Computed properties of Hf3Zr3NiSb2 (P-62m)

The starting structure is a calculated one from the Open Quantum Materials Database.

Our DFT code relaxed the cell in r2SCAN, with our DFT code's soft PAW datasets, plane waves to 500 eV, Gaussian smearing of 0.1 eV. That geometry also served for the hybrid HSE06 (our DFT code) and the hybrid HSE03+SOC (our DFT code). A copy was also relaxed with PBEsol (our DFT code).

Computing times, on virtual CPUs of a shared AMD EPYC server
Method | k-points | One run
r2SCAN (our DFT code) | 5×5×9 | 82 s on 1 CPU
r2SCAN (VASP) | 5×5×9 | not given
PBEsol (our DFT code) | 5×5×9 | 49 s on 1 CPU
mBEEF (VASP) | 5×5×9 | not given
r2SCAN+rVV10 (our DFT code) | 5×5×9 | 52 s on 1 CPU
HSE06 (our DFT code) | 5×5×9 | 90 s on 8 CPUs
HSE03+SOC (our DFT code) | 5×5×9 | 4.9 min on 16 CPUs
PBEsol+DMFT (w2dynamics) | 10×6×6 | not given
One run is the wall time to compute the 9-atom cell from scratch, at fixed geometry with those k-points, plus any analysis of its bands, orbitals and charges, which differs between methods. DMFT's k-points and times are for primitive cells, which can have fewer atoms, and one run covers its bands and all the iterations of its loop.

The properties listed below are for a state with no moment on Ni. HSE06 tends to make a metal's bands too wide and its moments too large, so a GGA is often nearer to measurement. HSE03+SOC tends to make a metal's bands too wide and its moments too large, so a GGA is often nearer to measurement. HSE03 is the screened hybrid HSE with about the range that was first printed for it, which is shorter than HSE06's. The density of states is a broadened average over interpolated bands, and can be 20% or more from the value at the Fermi level itself.

The crystal is hexagonal (P-62m). Its primitive cell in POSCAR format:
Hf3Zr3NiSb2
1.0
7.7081 0 0
-3.854 6.6754 0
0 0 3.6614
Ni Zr Sb Hf
1 3 2 3
Direct
0 0 0.5
0.5984 0 0.5
0.4016 0.4016 0.5
0 0.5984 0.5
0.3333 0.6667 0
0.6667 0.3333 0
0.2373 0 0
0.7627 0.7627 0
0 0.2373 0

At 0 K, the machine-learned potential PET-OMat-S finds no imaginary vibration in a supercell of 18 atoms.

Property | Method and value
Formation energy (eV/atom) | r2SCAN gives −0.652, PBEsol gives −0.630
Volume per atom (Å³) | r2SCAN gives 20.93, PBEsol gives 20.36
Density of states at E_F (states/eV per atom) | r2SCAN gives 0.62, HSE06 gives 0.47, PBEsol gives 0.67, HSE03+SOC gives 0.53

It has no band gap in r2SCAN, and the states at the Fermi level are mainly Zr d and Hf d. It has none in HSE06 or HSE03+SOC either. Dynamical mean-field theory (PBEsol+DMFT in w2dynamics; U = 8.5 eV and J = 0.93 eV on Ni d; a static U of 2 eV on Sb p) describes the paramagnet at 600 K. Such results depend on U and J, and some true Mott insulators stay metals. The paramagnet is a Fermi liquid. It has a mass enhancement of 1.0 and no large unscreened d moment.